Relaxed structures: CdGeGa2O5

In CdGeGa2O5, every Ga atom was replaced by Al or In. Each began in the structure of CdGeGa2O5, and the atoms and the lattice relaxed within its symmetry.

CdGeGa2O5 (P3m1), unstable to distortion according to a learned potential, relaxed in rev-vdW-DF2 (VASP):
{"group": "P3m1", "cell": {"a": 3.115, "c": 12.741}, "sites": [["Cd", "1c", "2/3", "1/3", 0.8828], ["Ga", "1b", "1/3", "2/3", 0.3407], ["Ga", "1b", "1/3", "2/3", 0.659], ["Ge", "1a", 0, 0, 0.115], ["O", "1a", 0, 0, 0.3953], ["O", "1a", 0, 0, 0.7667], ["O", "1b", "1/3", "2/3", 0.0007], ["O", "1c", "2/3", "1/3", 0.2342], ["O", "1c", "2/3", "1/3", 0.6054]]}

CdGeAl2O5 (P3m1), unstable to distortion according to a learned potential, relaxed in rev-vdW-DF2 (VASP):
{"group": "P3m1", "cell": {"a": 3.013, "c": 12.896}, "sites": [["Al", "1b", "1/3", "2/3", 0.3412], ["Al", "1b", "1/3", "2/3", 0.6582], ["Cd", "1c", "2/3", "1/3", 0.8803], ["Ge", "1a", 0, 0, 0.1168], ["O", "1a", 0, 0, 0.391], ["O", "1a", 0, 0, 0.7606], ["O", "1b", "1/3", "2/3", 0.0008], ["O", "1c", "2/3", "1/3", 0.2411], ["O", "1c", "2/3", "1/3", 0.6099]]}

CdGeIn2O5 (P3m1), held on the lattice of CdGeGa2O5, relaxed in r2SCAN+rVV10 (VASP):
{"group": "P3m1", "cell": {"a": 3.088, "c": 12.589}, "sites": [["Cd", "1c", "2/3", "1/3", 0.8854], ["Ge", "1a", 0, 0, 0.1124], ["In", "1b", "1/3", "2/3", 0.3458], ["In", "1b", "1/3", "2/3", 0.6547], ["O", "1a", 0, 0, 0.4193], ["O", "1a", 0, 0, 0.7723], ["O", "1b", "1/3", "2/3", 0.9998], ["O", "1c", "2/3", "1/3", 0.2288], ["O", "1c", "2/3", "1/3", 0.5816]]}

CdGeIn2O5 (P3m1), held on the lattice of CdGeGa2O5, relaxed in rev-vdW-DF2 (VASP):
{"group": "P3m1", "cell": {"a": 3.115, "c": 12.741}, "sites": [["Cd", "1c", "2/3", "1/3", 0.886], ["Ge", "1a", 0, 0, 0.112], ["In", "1b", "1/3", "2/3", 0.3444], ["In", "1b", "1/3", "2/3", 0.6559], ["O", "1a", 0, 0, 0.4182], ["O", "1a", 0, 0, 0.7733], ["O", "1b", "1/3", "2/3", 0.0004], ["O", "1c", "2/3", "1/3", 0.2274], ["O", "1c", "2/3", "1/3", 0.5825]]}
